Relaxed structures: La2Rh3GaSi4

One point defect at a time was put into La2Rh3GaSi4: Si vacancy (site 2 of 3); Rh vacancy (4-fold site); Rh vacancy (5-fold site). The perfect cell has 30 atoms. Its lattice was held, and the atoms relaxed.

A neutral Si vacancy (site 2 of 3) in La2Rh3GaSi4 (P-4m2), 30-atom cell, relaxed in r2SCAN:
{"group": "C222", "cell": {"a": 5.968, "b": 17.903, "c": 10.055}, "sites": [["Ga", "2b", 0, 0.5, 0], ["Ga", "4g", 0, 0.1679, 0], ["La", "4k", 0.25, 0.25, 0.2587], ["La", "8l", 0.2471, 0.4178, 0.7445], ["Rh", "2a", 0, 0, 0], ["Rh", "4g", 0, 0.3334, 0], ["Rh", "4k", 0.25, 0.25, 0.6124], ["Rh", "8l", 0.237, 0.0792, 0.3849], ["Si", "2c", 0, 0.5, 0.5], ["Si", "4h", 0, 0.1638, 0.5], ["Si", "4h", 0, 0.3389, 0.5], ["Si", "4k", 0.25, 0.25, 0.8562], ["Si", "8l", 0.2489, 0.0838, 0.1418]]}

A neutral Si vacancy (site 2 of 3) in La2Rh3GaSi4 (P-4m2), 30-atom cell, relaxed in PBEsol:
{"group": "C222", "cell": {"a": 5.921, "b": 17.764, "c": 9.984}, "sites": [["Ga", "2b", 0, 0.5, 0], ["Ga", "4g", 0, 0.1676, 0], ["La", "4k", 0.25, 0.25, 0.259], ["La", "8l", 0.2465, 0.4177, 0.7452], ["Rh", "2a", 0, 0, 0], ["Rh", "4g", 0, 0.3335, 0], ["Rh", "4k", 0.25, 0.25, 0.6125], ["Rh", "8l", 0.2312, 0.0771, 0.3862], ["Si", "2c", 0, 0.5, 0.5], ["Si", "4h", 0, 0.1643, 0.5], ["Si", "4h", 0, 0.3401, 0.5], ["Si", "4k", 0.25, 0.25, 0.8553], ["Si", "8l", 0.2493, 0.0841, 0.1436]]}

A neutral Rh vacancy (4-fold site) in La2Rh3GaSi4 (P-4m2), 30-atom cell, relaxed in r2SCAN:
{"group": "C222", "cell": {"a": 5.968, "b": 17.903, "c": 10.055}, "sites": [["Ga", "2b", 0, 0.5, 0], ["Ga", "4g", 0, 0.1706, 0], ["La", "4k", 0.25, 0.25, 0.2654], ["La", "8l", 0.2426, 0.0816, 0.7499], ["Rh", "4g", 0, 0.3232, 0], ["Rh", "4k", 0.25, 0.25, 0.6089], ["Rh", "8l", 0.25, 0.0805, 0.3745], ["Si", "2c", 0, 0.5, 0.5], ["Si", "2d", 0, 0, 0.5], ["Si", "4h", 0, 0.1602, 0.5], ["Si", "4h", 0, 0.3408, 0.5], ["Si", "4k", 0.25, 0.25, 0.8498], ["Si", "8l", 0.2226, 0.4064, 0.1386]]}

A neutral Rh vacancy (4-fold site) in La2Rh3GaSi4 (P-4m2), 30-atom cell, relaxed in PBEsol:
{"group": "C222", "cell": {"a": 5.921, "b": 17.764, "c": 9.984}, "sites": [["Ga", "2b", 0, 0.5, 0], ["Ga", "4g", 0, 0.1706, 0], ["La", "4k", 0.25, 0.25, 0.2646], ["La", "8l", 0.2431, 0.0817, 0.7494], ["Rh", "4g", 0, 0.3234, 0], ["Rh", "4k", 0.25, 0.25, 0.6094], ["Rh", "8l", 0.2497, 0.0806, 0.3741], ["Si", "2c", 0, 0.5, 0.5], ["Si", "2d", 0, 0, 0.5], ["Si", "4h", 0, 0.1608, 0.5], ["Si", "4h", 0, 0.3401, 0.5], ["Si", "4k", 0.25, 0.25, 0.8488], ["Si", "8l", 0.2235, 0.4066, 0.1387]]}

A neutral Rh vacancy (5-fold site) in La2Rh3GaSi4 (P-4m2), 30-atom cell, relaxed in r2SCAN:
29
Lattice="4.2197 -4.2197 0 4.2197 8.4394 0 0 0 10.0553" pbc="T T T"
Rh 4.333 -3.979 0.006
Ga 2.336 -1.97 0.011
Ga 6.104 1.97 0.011
Rh 4.107 3.979 0.006
Si 6.33 4.22 1.225
Si 2.17 0.025 1.502
Si 6.269 -0.025 1.502
La 4.22 6.33 2.34
La 4.212 -2.124 2.654
La 4.227 2.124 2.654
Rh 6.33 4.22 3.627
Rh 2.031 -0.083 3.94
Rh 2.189 4.303 3.94
Si 6.514 2.244 5.027
Si 8.306 4.037 5.029
Si 4.354 4.402 5.029
Si 6.145 6.195 5.027
Si 4.22 0 5.063
Si 2.11 2.11 5.064
Rh 4.11 -2.202 6.138
Rh 4.33 2.202 6.138
La 2.026 -0.067 7.405
La 2.194 4.287 7.405
La 6.33 4.22 7.618
Si 4.276 -2.009 8.526
Si 4.164 2.009 8.526
Si 4.22 6.33 9.053
Rh 4.22 0 10.029
Ga 2.11 2.11 10.046

A neutral Rh vacancy (5-fold site) in La2Rh3GaSi4 (P-4m2), 30-atom cell, relaxed in PBEsol:
29
Lattice="4.1869 -4.1869 0 4.1869 8.3739 0 0 0 9.9842" pbc="T T T"
Ga 2.308 -1.98 0.004
Rh 0.114 0.214 0.003
Ga 6.066 1.98 0.004
Rh 4.073 3.973 0.003
Si 6.28 4.187 1.266
Si 2.159 0.027 1.478
Si 6.215 -0.027 1.478
La 4.187 6.28 2.329
La 4.159 -2.126 2.633
La 4.215 2.126 2.633
Rh 6.28 4.187 3.683
Rh 2.038 -0.046 3.875
Rh 2.148 4.233 3.875
Si 4.187 0 5.025
Si 2.093 2.093 5.028
Si 6.523 2.163 5.029
Si 4.265 4.434 5.024
Si 6.038 6.211 5.029
Si 4.109 8.127 5.024
Rh 4.072 -2.206 6.074
Rh 4.302 2.206 6.074
La 2.035 -0.047 7.366
La 2.151 4.234 7.366
La 6.28 4.187 7.532
Si 4.242 -2.007 8.447
Si 4.132 2.007 8.447
Si 4.187 6.28 8.939
Rh 4.187 0 9.959
Ga 2.093 2.093 9.963
